PtAuSn6Bi2 (C2)

This crystal was derived from NiAuSn6Bi2 (C2; itself made from AuSn4 by substitution) by replacing Ni by Pt.

How was it computed?
The DFT code relaxed the cell in PBEsol, with the DFT code's soft PAW datasets, plane waves to 420 eV, Gaussian smearing of 0.1 eV. A copy was also relaxed with the machine-learned potential MACE-MPA-0 and r2SCAN+rVV10.

Computing times, on virtual CPUs of a shared Intel Xeon (Granite Rapids) server
Method | k-points | One run
PBEsol | 6×6×5 | 3.8 min on 2 CPUs
r2SCAN+rVV10 | 6×6×5 | 1.8 min on 4 CPUs
MACE-MPA-0 | n/a | under 1 s on 1 CPU
One run is the wall time to compute the 10-atom cell from scratch, at fixed geometry with those k-points, plus any analysis of its bands, orbitals and charges, which differs between methods.

The density of states is a broadened average over interpolated bands, and can be 20% or more from the value at the Fermi level itself.

Where are the atoms?
data_PtAuSn6Bi2
_symmetry_space_group_name_H-M 'C2'
_symmetry_Int_Tables_number 5
_cell_length_a 6.55
_cell_length_b 11.858
_cell_length_c 6.513
_cell_angle_alpha 90
_cell_angle_beta 90.08
_cell_angle_gamma 90
loop_
_atom_site_label
_atom_site_fract_x
_atom_site_fract_y
_atom_site_fract_z
Pt1 0 0.0051 0
Sn1 0.1686 0.3878 0.155
Sn2 0.156 0.876 0.3279
Sn3 0.1626 0.1335 0.6711
Au1 0 0.4963 0.5
Bi1 0.3244 0.1422 0.17

What does the calculation predict?
Formation energy (eV/atom): PBEsol gives −0.178, MACE-MPA-0 gives −0.150, r2SCAN+rVV10 gives −0.088
Volume per atom (Å³): PBEsol gives 25.29, MACE-MPA-0 gives 26.58, r2SCAN+rVV10 gives 25.49
Bulk modulus (GPa): MACE-MPA-0 gives 50
Density of states at E_F (states/eV per atom): PBEsol gives 0.43, r2SCAN+rVV10 gives 0.39

It has no band gap in PBEsol.

What is known of its stability?
At 0 K, MACE-MPA-0 finds no imaginary vibration in a supercell of 80 atoms.